Relaxed structures from a DFT study of Cl on F's site in MgF2 (P42/mnm)

They can include metastable forms and reference structures, such as a clean host or a free molecule. Learned potentials proposed many of the starting structures, and made any amorphous part.

A periodic cell (ClF51Mg26, charge +2), relaxed in r2SCAN:
78
Lattice="9.2388 0 -3.0447 0 4.6194 -9.1341 4.6194 9.2388 0" pbc="T T T"
Mg 13.457 13.762 -12.014
F 10.16 8.2 -10.652
F 8.336 5.609 -10.565
Mg 6.901 6.97 -10.588
F 8.374 9.994 -10.588
Mg 11.471 11.435 -10.586
F 10.134 12.959 -10.632
F 12.428 12.473 -9.157
Mg 9.263 4.64 -9.084
F 6.019 6.01 -9.091
F 10.704 6.023 -9.112
F 3.083 7.787 -9.129
F 7.812 7.838 -9.076
Mg 9.268 9.145 -9.06
Mg 4.603 9.241 -9.095
F 10.599 10.61 -9.056
F 5.996 10.671 -9.129
F 8.095 12.226 -9.061
Mg 4.806 4.501 -8.988
F 0.913 3.804 -7.692
F 3.692 5.496 -7.647
F 8.292 5.538 -7.601
Mg 6.918 6.946 -7.556
F 5.476 8.305 -7.598
F 3.661 10.081 -7.58
F 8.303 10.083 -7.565
F 12.924 10.174 -7.649
Mg 6.955 11.536 -7.604
Mg 11.556 11.541 -7.571
F 5.61 3.719 -7.453
Mg 11.562 6.92 -7.518
F 10.168 8.288 -7.548
Mg 2.465 7.02 -7.433
F 3.228 3.245 -6.115
F 7.864 3.168 -6.053
Mg 9.143 4.649 -6.086
F 10.619 5.963 -6.069
Mg 9.229 9.232 -6.066
Mg 4.673 9.255 -6.051
F 6.003 10.68 -6.119
Mg 4.613 4.651 -6.022
F 5.968 6.082 -6.038
F 7.817 7.852 -6.035
F 10.67 10.597 -6.026
F 3.294 7.862 -5.937
Mg 2.312 2.334 -4.639
F 0.918 3.756 -4.553
F 10.161 8.275 -4.594
Mg 6.903 2.338 -4.532
F 10.044 3.74 -4.541
F 5.573 3.762 -4.53
F 8.265 5.522 -4.519
F 3.743 5.578 -4.517
Mg 11.469 6.82 -4.546
Mg 6.914 6.965 -4.522
F 8.321 10.127 -4.492
F 8.389 0.958 -4.448
F 5.57 8.43 -4.439
F 3.321 3.277 -3.203
F 1.297 1.626 -3.113
Mg 9.34 9.157 -3.1
Mg 4.504 9.372 -3.071
F 6.045 1.352 -2.988
F 7.803 3.197 -2.995
Mg 9.187 4.572 -3.01
Mg 4.684 4.685 -3.032
F 10.568 5.951 -2.994
F 12.305 7.706 -2.999
F 7.918 7.784 -2.965
F 6.024 6.096 -2.943
F 3.247 7.84 -2.924
Mg 2.336 2.729 -1.729
F 5.476 3.702 -1.486
F 3.627 5.424 -1.495
Mg 7.103 6.747 -1.461
F 3.805 1.146 -1.354
F 5.356 8.314 -1.301
Cl 2.2 0.238 -1.131

A periodic cell (ClF51Mg26, charge +2), relaxed in r2SCAN:
78
Lattice="9.2388 0 -3.0447 0 4.6194 -9.1341 4.6194 9.2388 0" pbc="T T T"
F 8.27 5.47 -10.702
Mg 6.894 6.92 -10.672
F 10.149 8.269 -10.653
F 8.305 10.115 -10.653
F 10.143 12.975 -10.683
Mg 11.443 11.461 -10.598
Mg 9.217 4.615 -9.15
Mg 4.672 4.68 -9.177
F 10.656 6.022 -9.179
F 7.815 7.842 -9.179
F 6.045 10.685 -9.175
F 12.456 12.433 -9.165
F 7.868 12.525 -9.224
F 6.03 6.068 -9.112
Mg 9.209 9.217 -9.126
F 10.623 10.592 -9.073
Mg 4.723 9.333 -9.024
F 3.332 7.95 -8.869
F 0.909 3.774 -7.714
F 5.568 3.774 -7.657
F 3.651 5.6 -7.674
Mg 6.985 11.601 -7.711
F 8.326 5.502 -7.63
Mg 11.469 6.866 -7.575
Mg 6.97 6.955 -7.611
F 10.113 8.287 -7.618
F 8.313 10.158 -7.629
Mg 11.553 11.563 -7.607
F 5.602 8.4 -7.54
F 3.722 10.164 -7.531
F 13.039 10.207 -7.502
Mg 2.468 7.149 -7.364
F 3.277 3.325 -6.264
Mg 4.679 4.691 -6.154
F 6.053 10.74 -6.164
F 7.873 3.165 -6.062
Mg 9.193 4.569 -6.1
F 10.566 5.922 -6.126
F 6.018 6.101 -6.089
F 7.869 7.846 -6.09
Mg 9.232 9.245 -6.109
F 10.613 10.64 -6.114
Mg 4.702 9.325 -6.019
F 3.29 7.933 -5.862
Mg 2.434 2.443 -4.811
Mg 6.897 2.29 -4.595
F 0.907 3.64 -4.576
F 5.58 3.753 -4.644
F 10.311 3.752 -4.552
F 8.33 5.498 -4.566
F 3.72 5.565 -4.635
Mg 11.345 6.762 -4.556
Mg 6.983 6.976 -4.576
F 10.1 8.305 -4.571
F 12.812 9.998 -4.568
F 8.264 10.174 -4.581
F 5.61 8.449 -4.462
F 3.294 3.294 -3.34
Mg 4.71 4.705 -3.171
F 6.022 1.404 -3.086
F 7.837 3.168 -3.068
F 6.059 6.045 -3.074
F 12.314 7.556 -3.062
Mg 9.243 9.281 -3.07
Mg 9.188 4.56 -3.035
F 10.537 5.931 -2.977
F 3.1 7.657 -2.977
F 7.825 7.92 -3.013
Mg 4.403 9.021 -3.029
Mg 13.483 8.958 -3.045
F 1.416 1.325 -2.058
F 3.897 1.22 -1.58
Mg 6.962 6.931 -1.562
Mg 2.95 3.083 -1.54
F 5.381 3.671 -1.544
F 3.529 5.229 -1.539
F 5.314 8.105 -1.549
Cl 1.589 1.032 -0.434

A periodic cell (ClF51Mg26, charge +2), relaxed in HSE06:
78
Lattice="9.2388 0 -3.0447 0 4.6194 -9.1341 4.6194 9.2388 0" pbc="T T T"
F 8.309 5.49 -10.748
Mg 7.087 6.967 -10.667
F 10.16 8.355 -10.676
F 10.234 12.928 -10.692
F 8.234 10.123 -10.563
Mg 11.512 11.461 -10.624
F 5.798 6.183 -9.319
Mg 9.289 4.623 -9.214
F 10.637 6.102 -9.216
F 12.494 12.438 -9.166
Mg 4.697 4.462 -9.122
F 7.86 7.822 -9.139
F 3.501 7.87 -9.072
Mg 9.234 9.248 -9.076
Mg 4.665 9.447 -9.053
F 10.567 10.679 -9.11
F 5.981 10.795 -9.13
F 7.909 12.397 -9.114
F 8.213 5.539 -7.78
F 0.967 3.84 -7.743
F 3.665 5.517 -7.715
F 5.613 3.767 -7.59
Mg 11.521 6.948 -7.612
Mg 6.893 7.002 -7.622
F 10.149 8.341 -7.59
F 5.607 8.455 -7.601
F 8.272 10.117 -7.589
F 12.83 10.071 -7.628
Mg 11.569 11.539 -7.612
Mg 6.956 11.591 -7.583
Mg 2.465 7.087 -7.533
F 3.664 10.117 -7.544
Mg 9.088 4.701 -6.28
F 3.244 3.233 -6.07
F 7.889 3.184 -6.074
Mg 4.598 4.646 -6.121
F 10.586 5.95 -6.103
F 5.998 6.051 -6.139
F 7.887 7.776 -6.088
Mg 9.214 9.259 -6.084
F 5.985 10.743 -6.109
F 10.565 10.704 -6.092
F 3.298 7.859 -6.026
Mg 4.678 9.29 -6.031
Mg 6.835 2.337 -4.591
F 0.933 3.818 -4.602
F 5.555 3.815 -4.568
F 8.36 5.415 -4.607
F 3.664 5.557 -4.63
Mg 11.483 6.846 -4.601
Mg 6.921 6.917 -4.597
F 5.551 8.316 -4.558
F 10.197 8.331 -4.601
Mg 2.3 2.327 -4.525
F 12.73 10.046 -4.528
F 8.32 10.111 -4.524
F 10.171 3.315 -4.246
F 5.81 10.672 -3.292
F 7.847 3.201 -3.083
Mg 4.6 4.798 -3.127
F 10.575 5.941 -3.067
F 7.915 7.698 -3.073
Mg 13.618 9.037 -3.093
Mg 9.252 9.087 -3.1
Mg 4.561 9.245 -3.08
F 3.375 3.213 -3.017
F 6.026 6.078 -3.03
F 12.401 7.637 -3.049
F 3.237 7.75 -3.018
F 5.786 1.562 -2.885
Mg 9.092 4.723 -2.932
F 3.69 0.623 -1.525
Mg 4.223 2.397 -1.519
F 5.564 3.79 -1.531
F 3.688 5.491 -1.521
Mg 6.928 7.003 -1.511
F 5.549 8.446 -1.495
Cl 1.416 1.838 -0.743

A periodic cell (ClF51Mg26, charge +1, net moment 1 μB), relaxed in HSE06:
78
Lattice="9.2388 0 -3.0447 0 4.6194 -9.1341 4.6194 9.2388 0" pbc="T T T"
F 8.254 5.447 -10.682
Mg 6.909 6.922 -10.658
F 10.197 8.318 -10.661
F 10.128 12.933 -10.651
F 8.325 10.129 -10.634
Mg 11.454 11.447 -10.603
F 7.849 7.811 -9.155
F 12.445 12.437 -9.156
Mg 4.665 4.635 -9.134
Mg 9.252 4.635 -9.143
Cl 1.329 5.978 -9.134
F 6.018 6.043 -9.132
F 10.698 6.069 -9.145
F 3.282 7.887 -9.135
Mg 9.223 9.208 -9.112
Mg 4.669 9.287 -9.131
F 10.618 10.597 -9.077
F 6.033 10.674 -9.142
F 7.822 12.538 -9.142
F 5.471 12.913 -7.652
F 5.544 3.727 -7.615
F 8.324 5.516 -7.63
F 3.736 5.602 -7.624
Mg 6.941 6.939 -7.61
F 5.532 8.346 -7.598
F 10.142 8.31 -7.598
F 3.687 10.102 -7.584
F 8.322 10.149 -7.619
F 13.002 10.197 -7.575
Mg 6.962 11.575 -7.634
Mg 11.563 11.553 -7.6
Mg 11.553 6.929 -7.55
Mg 2.547 7.155 -7.431
F 7.857 3.188 -6.066
F 3.228 3.267 -6.133
Mg 4.649 4.636 -6.092
Mg 9.209 4.593 -6.107
F 6.027 6.049 -6.091
F 10.617 5.966 -6.11
F 7.852 7.846 -6.099
Mg 9.243 9.245 -6.091
F 10.633 10.643 -6.093
F 6.051 10.679 -6.128
Mg 4.694 9.305 -6.048
F 3.301 7.934 -5.91
Mg 2.324 2.327 -4.631
Mg 6.906 2.294 -4.571
F 0.909 3.712 -4.59
F 10.197 3.703 -4.558
F 5.589 3.753 -4.581
F 8.322 5.508 -4.576
F 3.755 5.582 -4.588
Mg 11.451 6.827 -4.585
Mg 6.956 6.956 -4.577
F 10.13 8.303 -4.569
F 8.338 10.162 -4.573
F 5.592 8.388 -4.53
F 12.878 10.068 -4.533
F 3.313 3.312 -3.221
Mg 4.694 4.7 -3.082
Mg 9.238 9.232 -3.055
F 6.003 1.398 -3.044
F 1.467 1.468 -3.032
F 7.888 3.15 -3.043
Mg 9.19 4.608 -3.043
F 10.565 5.95 -3.029
F 6.062 6.063 -3.041
F 12.298 7.629 -3.03
F 3.218 7.819 -2.982
F 7.848 7.856 -3.029
Mg 13.546 8.944 -3.042
Mg 4.643 9.261 -3.028
Mg 2.545 2.54 -1.702
F 3.731 0.977 -1.517
F 5.536 3.73 -1.545
F 3.689 5.486 -1.541
Mg 6.959 6.949 -1.521
F 5.48 8.299 -1.478

A periodic cell (ClF51Mg26), relaxed in HSE06:
78
Lattice="9.2388 0 -3.0447 0 4.6194 -9.1341 4.6194 9.2388 0" pbc="T T T"
Mg 6.917 6.91 -10.66
F 8.321 10.135 -10.657
F 8.193 5.404 -10.647
F 10.221 8.411 -10.604
Mg 11.468 11.476 -10.61
F 10.121 12.934 -10.64
Mg 9.238 4.624 -9.154
F 7.849 7.819 -9.151
Mg 4.609 4.664 -9.132
Cl 1.325 5.976 -9.139
F 6.006 6.05 -9.125
F 10.665 6.047 -9.125
F 3.293 7.905 -9.137
Mg 9.217 9.236 -9.119
Mg 4.662 9.28 -9.131
F 6.048 10.646 -9.14
F 10.607 10.629 -9.075
F 12.439 12.432 -9.13
F 7.829 12.502 -9.139
F 5.535 3.728 -7.619
F 8.315 5.52 -7.63
F 3.797 5.618 -7.568
Mg 6.932 6.935 -7.612
Mg 11.549 6.933 -7.587
F 10.141 8.328 -7.605
F 5.546 8.352 -7.595
F 3.7 10.132 -7.588
F 8.313 10.153 -7.612
F 12.976 10.175 -7.586
Mg 6.939 11.574 -7.625
Mg 11.552 11.558 -7.598
F 5.416 12.826 -7.605
Mg 2.465 7.089 -7.495
F 7.856 3.197 -6.071
F 3.221 3.26 -6.121
Mg 4.652 4.634 -6.086
Mg 9.217 4.615 -6.112
F 6.053 6.03 -6.077
F 10.606 6.007 -6.128
F 7.853 7.844 -6.098
Mg 9.24 9.248 -6.094
Mg 4.667 9.284 -6.059
F 6.057 10.645 -6.105
F 10.615 10.659 -6.098
F 3.278 7.906 -5.972
Mg 2.32 2.324 -4.609
Mg 6.928 2.289 -4.57
F 0.905 3.712 -4.59
F 5.573 3.729 -4.578
F 10.226 3.792 -4.624
F 8.33 5.515 -4.566
F 3.745 5.564 -4.576
Mg 11.475 6.849 -4.593
Mg 6.96 6.945 -4.568
F 10.128 8.305 -4.578
F 12.821 10.023 -4.584
F 8.34 10.16 -4.576
F 5.569 8.356 -4.548
F 3.288 3.286 -3.172
F 1.44 1.435 -3.064
F 6.016 1.398 -3.058
Mg 4.677 4.668 -3.069
F 6.064 6.029 -3.055
Mg 9.253 9.235 -3.054
F 7.861 3.178 -3.045
Mg 9.242 4.568 -3.047
F 10.58 5.977 -3.037
F 12.309 7.676 -3.037
F 3.204 7.816 -3.025
F 7.841 7.864 -3.033
Mg 13.613 8.99 -3.048
Mg 4.635 9.242 -3.027
F 3.798 0.995 -1.568
Mg 2.471 2.47 -1.647
F 5.548 3.727 -1.539
F 3.706 5.511 -1.542
Mg 6.947 6.941 -1.527
F 5.426 8.203 -1.532

A periodic cell (ClF51Mg26, charge +2), relaxed in DD-RSH-CAM:
78
Lattice="9.2388 0 -3.0447 0 4.6194 -9.1341 4.6194 9.2388 0" pbc="T T T"
F 8.317 5.486 -10.751
Mg 7.088 6.952 -10.666
F 10.159 8.362 -10.672
F 10.203 12.895 -10.686
F 8.257 10.138 -10.562
Mg 11.509 11.458 -10.623
F 5.81 6.184 -9.329
Mg 9.282 4.622 -9.216
F 10.662 6.097 -9.217
F 12.468 12.442 -9.165
Mg 4.69 4.46 -9.123
F 7.844 7.829 -9.146
F 3.534 7.864 -9.067
Mg 9.237 9.249 -9.073
F 10.588 10.664 -9.11
F 6.004 10.774 -9.129
F 7.87 12.423 -9.118
Mg 4.672 9.445 -9.05
F 8.227 5.561 -7.784
F 0.92 3.808 -7.736
F 3.69 5.529 -7.702
F 5.58 3.749 -7.596
Mg 6.896 7.019 -7.618
Mg 11.525 6.95 -7.613
F 10.137 8.337 -7.592
F 5.597 8.457 -7.592
F 3.683 10.131 -7.554
F 8.302 10.128 -7.588
F 12.846 10.088 -7.63
Mg 11.563 11.537 -7.614
Mg 6.957 11.585 -7.585
Mg 2.486 7.098 -7.517
Mg 9.073 4.724 -6.291
F 3.227 3.24 -6.074
F 7.864 3.21 -6.088
Mg 4.603 4.645 -6.12
F 6.02 6.049 -6.141
F 10.585 5.96 -6.111
F 7.869 7.789 -6.085
Mg 9.226 9.257 -6.082
F 6.01 10.732 -6.114
F 10.592 10.698 -6.084
F 3.285 7.876 -6.019
Mg 4.675 9.304 -6.031
Mg 6.847 2.351 -4.595
F 0.903 3.82 -4.601
F 5.549 3.814 -4.576
F 8.377 5.416 -4.601
F 3.684 5.561 -4.624
Mg 11.476 6.84 -4.605
Mg 6.91 6.933 -4.598
F 5.522 8.308 -4.57
F 10.172 8.313 -4.592
Mg 2.299 2.318 -4.531
F 8.344 10.106 -4.529
F 12.754 10.063 -4.524
F 10.147 3.276 -4.209
F 5.828 10.633 -3.325
F 7.833 3.211 -3.066
Mg 4.613 4.794 -3.129
F 10.576 5.936 -3.069
F 12.364 7.645 -3.053
F 7.88 7.721 -3.067
Mg 13.597 9.019 -3.097
Mg 9.248 9.082 -3.096
Mg 4.557 9.241 -3.09
F 3.411 3.2 -3.022
F 6.039 6.071 -3.039
F 3.204 7.76 -3.021
F 5.807 1.563 -2.878
Mg 9.092 4.729 -2.925
F 3.744 0.638 -1.521
Mg 4.246 2.405 -1.517
F 5.55 3.786 -1.531
F 3.709 5.5 -1.524
Mg 6.916 6.994 -1.511
F 5.503 8.409 -1.499
Cl 1.423 1.846 -0.73

A periodic cell (ClF51Mg26, charge +1, net moment 1 μB), relaxed in DD-RSH-CAM:
78
Lattice="9.2388 0 -3.0447 0 4.6194 -9.1341 4.6194 9.2388 0" pbc="T T T"
F 8.258 5.43 -10.689
Mg 6.912 6.919 -10.659
F 10.203 8.332 -10.652
F 8.333 10.123 -10.636
Mg 11.448 11.446 -10.602
F 10.115 12.942 -10.65
F 7.843 7.809 -9.155
F 12.43 12.423 -9.152
Mg 4.666 4.643 -9.134
Mg 9.244 4.626 -9.144
Cl 1.337 5.97 -9.133
F 6.027 6.048 -9.134
F 10.711 6.083 -9.143
F 3.275 7.884 -9.135
Mg 9.223 9.21 -9.111
Mg 4.67 9.283 -9.13
F 10.621 10.605 -9.08
F 6.04 10.672 -9.143
F 7.809 12.537 -9.143
F 5.448 12.9 -7.651
F 5.533 3.739 -7.615
F 8.333 5.512 -7.633
F 3.744 5.611 -7.62
Mg 6.942 6.938 -7.61
F 10.138 8.32 -7.598
F 5.526 8.353 -7.596
F 3.695 10.098 -7.583
F 8.329 10.144 -7.619
F 13.006 10.189 -7.569
Mg 6.957 11.569 -7.635
Mg 11.557 11.551 -7.598
Mg 11.554 6.931 -7.548
Mg 2.556 7.17 -7.417
F 7.849 3.187 -6.069
F 3.223 3.26 -6.14
Mg 4.649 4.641 -6.092
Mg 9.212 4.594 -6.111
F 10.622 5.976 -6.107
F 6.038 6.054 -6.091
F 7.845 7.841 -6.097
Mg 9.243 9.245 -6.09
F 10.64 10.649 -6.09
F 6.059 10.681 -6.121
Mg 4.696 9.31 -6.042
F 3.303 7.933 -5.909
Mg 2.331 2.333 -4.635
Mg 6.909 2.296 -4.571
F 0.906 3.72 -4.595
F 10.203 3.715 -4.567
F 5.581 3.757 -4.583
F 8.334 5.502 -4.576
F 3.761 5.576 -4.586
Mg 11.446 6.825 -4.584
Mg 6.957 6.956 -4.575
F 10.119 8.307 -4.566
F 8.345 10.158 -4.577
F 5.583 8.391 -4.527
F 12.883 10.055 -4.527
F 3.313 3.314 -3.221
Mg 4.697 4.701 -3.085
Mg 9.236 9.236 -3.056
F 6.013 1.403 -3.046
F 1.483 1.484 -3.037
F 7.889 3.15 -3.042
Mg 9.2 4.612 -3.043
F 10.568 5.952 -3.029
F 6.069 6.061 -3.044
F 12.28 7.62 -3.029
F 3.201 7.807 -2.983
F 7.841 7.853 -3.026
Mg 13.529 8.915 -3.043
Mg 4.638 9.255 -3.025
Mg 2.555 2.555 -1.717
F 3.74 0.986 -1.521
F 5.531 3.732 -1.546
F 3.698 5.48 -1.54
Mg 6.955 6.944 -1.524
F 5.456 8.285 -1.481

A periodic cell (ClF51Mg26), relaxed in DD-RSH-CAM:
78
Lattice="9.2388 0 -3.0447 0 4.6194 -9.1341 4.6194 9.2388 0" pbc="T T T"
Mg 6.918 6.909 -10.661
F 8.327 10.131 -10.653
F 8.203 5.401 -10.643
F 10.213 8.418 -10.6
Mg 11.473 11.481 -10.617
F 10.114 12.941 -10.643
Mg 9.232 4.617 -9.151
F 7.843 7.817 -9.15
Mg 4.615 4.663 -9.132
Cl 1.326 5.966 -9.137
F 6.015 6.056 -9.125
F 10.674 6.055 -9.11
F 3.293 7.905 -9.137
Mg 9.222 9.239 -9.119
Mg 4.662 9.278 -9.132
F 6.049 10.649 -9.14
F 10.617 10.639 -9.086
F 12.425 12.419 -9.125
F 7.824 12.489 -9.139
F 5.527 3.734 -7.615
F 8.324 5.515 -7.627
F 3.806 5.611 -7.566
Mg 6.933 6.935 -7.613
Mg 11.55 6.934 -7.581
F 10.134 8.337 -7.604
F 5.54 8.359 -7.595
F 3.709 10.126 -7.587
F 8.321 10.146 -7.613
F 12.98 10.166 -7.586
Mg 6.933 11.567 -7.625
Mg 11.548 11.555 -7.598
F 5.411 12.832 -7.601
Mg 2.47 7.092 -7.482
F 3.217 3.25 -6.126
F 7.847 3.196 -6.073
Mg 4.652 4.636 -6.086
Mg 9.222 4.617 -6.113
F 6.058 6.039 -6.079
F 10.618 6.016 -6.118
F 7.844 7.838 -6.096
Mg 9.24 9.246 -6.094
Mg 4.667 9.284 -6.057
F 6.059 10.651 -6.1
F 10.623 10.661 -6.097
F 3.273 7.898 -5.975
Mg 2.324 2.327 -4.613
Mg 6.926 2.288 -4.571
F 0.901 3.719 -4.591
F 5.564 3.735 -4.58
F 10.217 3.799 -4.627
F 8.336 5.51 -4.57
F 3.751 5.555 -4.575
Mg 6.957 6.944 -4.568
Mg 11.478 6.855 -4.586
F 10.119 8.313 -4.576
F 12.83 10.021 -4.585
F 8.347 10.153 -4.581
F 5.56 8.361 -4.546
F 3.283 3.279 -3.168
F 1.448 1.445 -3.078
F 6.024 1.404 -3.06
Mg 4.677 4.666 -3.071
F 6.065 6.032 -3.057
Mg 9.252 9.237 -3.055
F 7.854 3.181 -3.046
Mg 9.244 4.578 -3.046
F 10.587 5.98 -3.037
F 12.312 7.679 -3.038
F 3.191 7.804 -3.026
F 7.834 7.856 -3.032
Mg 13.601 8.978 -3.047
Mg 4.628 9.239 -3.029
Mg 2.475 2.474 -1.66
F 3.806 0.987 -1.57
F 5.542 3.733 -1.54
F 3.714 5.505 -1.543
Mg 6.94 6.937 -1.528
F 5.419 8.211 -1.536
